Relaxed structures: LaIrGe3

Biaxial strain was applied to LaIrGe3 in the (001) plane. Positive strain is tensile. Indices refer to the conventional cell of the ordered crystal (I4mm). The atoms and the rest of the lattice relaxed, so that the only stress is the imposed one.

LaIrGe3 (I4mm), relaxed in LDA (VASP):
{"group": "I4mm", "cell": {"a": 4.399, "c": 10.003}, "sites": [["Ge", "2a", 0, 0, 0.9999], ["Ge", "4b", 0, 0.5, 0.343], ["Ir", "2a", 0, 0, 0.2381], ["La", "2a", 0, 0, 0.5791]]}

LaIrGe3 (I4mm), -1% biaxial strain in the (001) plane, relaxed in r2SCAN (VASP):
{"group": "I4mm", "cell": {"a": 4.404, "c": 10.176}, "sites": [["Ge", "2a", 0, 0, 0.001], ["Ge", "4b", 0, 0.5, 0.343], ["Ir", "2a", 0, 0, 0.2376], ["La", "2a", 0, 0, 0.5785]]}

LaIrGe3 (I4mm), -1% biaxial strain in the (001) plane, relaxed in PBEsol (GPAW):
{"group": "I4mm", "cell": {"a": 4.37, "c": 10.138}, "sites": [["Ge", "2a", 0, 0, 0.0009], ["Ge", "4b", 0, 0.5, 0.3433], ["Ir", "2a", 0, 0, 0.237], ["La", "2a", 0, 0, 0.5785]]}

LaIrGe3 (I4mm), +1% biaxial strain in the (001) plane, relaxed in r2SCAN (VASP):
{"group": "I4mm", "cell": {"a": 4.493, "c": 10.008}, "sites": [["Ge", "2a", 0, 0, 0.9992], ["Ge", "4b", 0, 0.5, 0.3422], ["Ir", "2a", 0, 0, 0.2398], ["La", "2a", 0, 0, 0.5797]]}

LaIrGe3 (I4mm), +1% biaxial strain in the (001) plane, relaxed in PBEsol (GPAW):
{"group": "I4mm", "cell": {"a": 4.459, "c": 9.958}, "sites": [["Ge", "2a", 0, 0, 0.9989], ["Ge", "4b", 0, 0.5, 0.3424], ["Ir", "2a", 0, 0, 0.2393], ["La", "2a", 0, 0, 0.5801]]}

LaIrGe3 (I4mm), +2% biaxial strain in the (001) plane, relaxed in r2SCAN (VASP):
{"group": "I4mm", "cell": {"a": 4.537, "c": 9.922}, "sites": [["Ge", "2a", 0, 0, 0.9981], ["Ge", "4b", 0, 0.5, 0.3418], ["Ir", "2a", 0, 0, 0.2408], ["La", "2a", 0, 0, 0.5805]]}

LaIrGe3 (I4mm), +2% biaxial strain in the (001) plane, relaxed in PBEsol (GPAW):
{"group": "I4mm", "cell": {"a": 4.503, "c": 9.867}, "sites": [["Ge", "2a", 0, 0, 0.9976], ["Ge", "4b", 0, 0.5, 0.342], ["Ir", "2a", 0, 0, 0.2404], ["La", "2a", 0, 0, 0.5811]]}

LaIrGe3 (I4mm), +2% biaxial strain in the (001) plane, relaxed in LDA (VASP):
{"group": "I4mm", "cell": {"a": 4.487, "c": 9.816}, "sites": [["Ge", "2a", 0, 0, 0.9975], ["Ge", "4b", 0, 0.5, 0.3421], ["Ir", "2a", 0, 0, 0.2403], ["La", "2a", 0, 0, 0.5811]]}

LaIrGe3 (I4mm), +2% biaxial strain in the (001) plane, other dimensions held, relaxed in r2SCAN (VASP):
{"group": "I4mm", "cell": {"a": 4.537, "c": 10.09}, "sites": [["Ge", "2a", 0, 0, 0.0007], ["Ge", "4b", 0, 0.5, 0.3416], ["Ir", "2a", 0, 0, 0.2408], ["La", "2a", 0, 0, 0.5784]]}

LaIrGe3 (I4mm), +2% biaxial strain in the (001) plane, other dimensions held, relaxed in PBEsol (GPAW):
{"group": "I4mm", "cell": {"a": 4.503, "c": 10.048}, "sites": [["Ge", "2a", 0, 0, 0.0004], ["Ge", "4b", 0, 0.5, 0.3418], ["Ir", "2a", 0, 0, 0.2403], ["La", "2a", 0, 0, 0.5787]]}
